Computed properties of La6In2Sb (P-62m)

The starting structure is a calculated one from the Alexandria database (agm005817388).

Method
The geometry is from r2SCAN (our DFT code, 500 eV cutoff) under symmetry constraints. Single-point runs followed with the hybrid HSE06 (our DFT code). Values from PBEsol (our DFT code) follow a separate relaxation.

Computing times, on virtual CPUs of a shared AMD EPYC server
Method | k-points | One run
r2SCAN (our DFT code) | 4×4×7 | 68 s on 1 CPU
r2SCAN (VASP) | 4×4×7 | not given
PBEsol (our DFT code) | 4×4×7 | 43 s on 1 CPU
r2SCAN (our DFT code, second run) | 4×4×7 | 54 s on 1 CPU
v2-sregTM (VASP) | 4×4×7 | not given
HSE06 (our DFT code) | 4×4×7 | 73 s on 6 CPUs
One run is the wall time to compute the 9-atom cell from scratch, at fixed geometry with those k-points, plus any analysis of its bands, orbitals and charges, which differs between methods.

HSE06 tends to make a metal's bands too wide and its moments too large, so a GGA is often nearer to measurement. The density of states is a broadened average over interpolated bands, and can be 20% or more from the value at the Fermi level itself.

Structure
The crystal is hexagonal (P-62m). Its primitive cell in JSON:
{"lattice_angstrom": [[8.8003, 0.0, 0.0], [-4.4002, 7.6213, 0.0], [0.0, 0.0, 4.5496]], "species": ["In", "In", "Sb", "La", "La", "La", "La", "La", "La"], "fractional": [[0.3333, 0.6667, 0.0], [0.6667, 0.3333, 0.0], [0.0, 0.0, 0.5], [0.2737, 0.0, 0.0], [0.7263, 0.7263, 0.0], [0.0, 0.2737, 0.0], [0.5963, 0.0, 0.5], [0.4037, 0.4037, 0.5], [0.0, 0.5963, 0.5]]}

Properties
Property | Method and value
Formation energy (eV/atom) | r2SCAN gives −0.638, PBEsol gives −0.514
Volume per atom (Å³) | r2SCAN gives 33.90, PBEsol gives 31.95
Bulk modulus (GPa) | PBEsol gives 44
Density of states at E_F (states/eV per atom) | r2SCAN gives 1.10, HSE06 gives 0.91, PBEsol gives 1.23
Shear modulus (GPa) | PBEsol gives 10
Debye temperature from elasticity (K) | PBEsol gives 130

It has no band gap in r2SCAN, and the states at the Fermi level are mainly La d. It has none in HSE06 either. The machine-learned potential PET-OMAD-S has no result, as it relaxes the parent to another structure.

Stability
At 0 K, PBEsol finds a vibration that is very soft or unstable.